Relaxed structures: BaNi2Si

In BaNi2Si, every Ni atom was replaced by Fe, Co, Pt or Au. Each began in the structure of BaNi2Si, and the atoms and the lattice relaxed within its symmetry.

BaNi2Si (P63/mmc), relaxed in PBEsol:
{"group": "P6_3/mmc", "cell": {"a": 4.02, "c": 10.973}, "sites": [["Ba", "2c", "1/3", "2/3", 0.25], ["Ni", "4f", "1/3", "2/3", 0.5308], ["Si", "2a", 0, 0, 0]]}

BaNi2Si (P63/mmc), relaxed in HSE06:
{"group": "P6_3/mmc", "cell": {"a": 4.058, "c": 10.978}, "sites": [["Ba", "2c", "1/3", "2/3", 0.25], ["Ni", "4f", "1/3", "2/3", 0.5305], ["Si", "2a", 0, 0, 0]]}

BaNi2Si (P63/mmc), relaxed in HISS:
{"group": "P6_3/mmc", "cell": {"a": 4.046, "c": 10.929}, "sites": [["Ba", "2c", "1/3", "2/3", 0.25], ["Ni", "4f", "1/3", "2/3", 0.5306], ["Si", "2a", 0, 0, 0]]}

BaFe2Si (P63/mmc), spin-polarized, relaxed in r2SCAN (doubtful):
{"group": "P6_3/mmc", "cell": {"a": 4.144, "c": 11.635}, "sites": [["Ba", "2c", "1/3", "2/3", 0.25], ["Fe", "4f", "1/3", "2/3", 0.5249], ["Si", "2a", 0, 0, 0]]}

BaCo2Si (P63/mmc), spin-polarized, relaxed in r2SCAN (doubtful):
{"group": "P6_3/mmc", "cell": {"a": 4.096, "c": 11.476}, "sites": [["Ba", "2c", "1/3", "2/3", 0.25], ["Co", "4f", "1/3", "2/3", 0.5141], ["Si", "2a", 0, 0, 0]]}

BaCo2Si (P63/mmc), spin-polarized, relaxed in HSE06 (doubtful):
{"group": "P6_3/mmc", "cell": {"a": 4.177, "c": 11.575}, "sites": [["Ba", "2c", "1/3", "2/3", 0.25], ["Co", "4f", "1/3", "2/3", 0.5178], ["Si", "2a", 0, 0, 0]]}

BaCo2Si (P63/mmc), spin-polarized, relaxed in HISS (doubtful):
{"group": "P6_3/mmc", "cell": {"a": 4.257, "c": 11.516}, "sites": [["Ba", "2c", "1/3", "2/3", 0.25], ["Co", "4f", "1/3", "2/3", 0.5239], ["Si", "2a", 0, 0, 0]]}

BaPt2Si (P63/mmc), relaxed in r2SCAN:
{"group": "P6_3/mmc", "cell": {"a": 4.266, "c": 11.554}, "sites": [["Ba", "2c", "1/3", "2/3", 0.25], ["Pt", "4f", "1/3", "2/3", 0.5473], ["Si", "2a", 0, 0, 0]]}

BaPt2Si (P63/mmc), relaxed in HSE06:
{"group": "P6_3/mmc", "cell": {"a": 4.304, "c": 11.353}, "sites": [["Ba", "2c", "1/3", "2/3", 0.25], ["Pt", "4f", "1/3", "2/3", 0.5438], ["Si", "2a", 0, 0, 0]]}

BaPt2Si (P63/mmc), relaxed in HISS:
{"group": "P6_3/mmc", "cell": {"a": 4.298, "c": 11.333}, "sites": [["Ba", "2c", "1/3", "2/3", 0.25], ["Pt", "4f", "1/3", "2/3", 0.543], ["Si", "2a", 0, 0, 0]]}

BaAu2Si (P63/mmc), relaxed in PBEsol:
{"group": "P6_3/mmc", "cell": {"a": 4.395, "c": 11.453}, "sites": [["Au", "4f", "1/3", "2/3", 0.5565], ["Ba", "2c", "1/3", "2/3", 0.25], ["Si", "2a", 0, 0, 0]]}

BaAu2Si (P63/mmc), relaxed in r2SCAN:
{"group": "P6_3/mmc", "cell": {"a": 4.431, "c": 11.616}, "sites": [["Au", "4f", "1/3", "2/3", 0.5563], ["Ba", "2c", "1/3", "2/3", 0.25], ["Si", "2a", 0, 0, 0]]}

BaAu2Si (P63/mmc), relaxed in HSE06:
{"group": "P6_3/mmc", "cell": {"a": 4.492, "c": 11.421}, "sites": [["Au", "4f", "1/3", "2/3", 0.5509], ["Ba", "2c", "1/3", "2/3", 0.25], ["Si", "2a", 0, 0, 0]]}

BaAu2Si (P63/mmc), relaxed in HISS:
{"group": "P6_3/mmc", "cell": {"a": 4.477, "c": 11.444}, "sites": [["Au", "4f", "1/3", "2/3", 0.5498], ["Ba", "2c", "1/3", "2/3", 0.25], ["Si", "2a", 0, 0, 0]]}

BaAu2Si (P63/mmc), held on the lattice of BaNi2Si, relaxed in PBEsol:
{"group": "P6_3/mmc", "cell": {"a": 4.02, "c": 10.973}, "sites": [["Au", "4f", "1/3", "2/3", 0.5702], ["Ba", "2c", "1/3", "2/3", 0.25], ["Si", "2a", 0, 0, 0]]}

BaAu2Si (P63/mmc), held on the lattice of BaNi2Si, relaxed in r2SCAN:
{"group": "P6_3/mmc", "cell": {"a": 4.043, "c": 11.145}, "sites": [["Au", "4f", "1/3", "2/3", 0.5687], ["Ba", "2c", "1/3", "2/3", 0.25], ["Si", "2a", 0, 0, 0]]}

BaAu2Si (P63/mmc), held on the lattice of BaNi2Si, relaxed in HSE06:
{"group": "P6_3/mmc", "cell": {"a": 4.058, "c": 10.979}, "sites": [["Au", "4f", "1/3", "2/3", 0.5686], ["Ba", "2c", "1/3", "2/3", 0.25], ["Si", "2a", 0, 0, 0]]}

BaAu2Si (P63/mmc), held on the lattice of BaNi2Si, relaxed in HISS:
{"group": "P6_3/mmc", "cell": {"a": 4.046, "c": 10.929}, "sites": [["Au", "4f", "1/3", "2/3", 0.5671], ["Ba", "2c", "1/3", "2/3", 0.25], ["Si", "2a", 0, 0, 0]]}
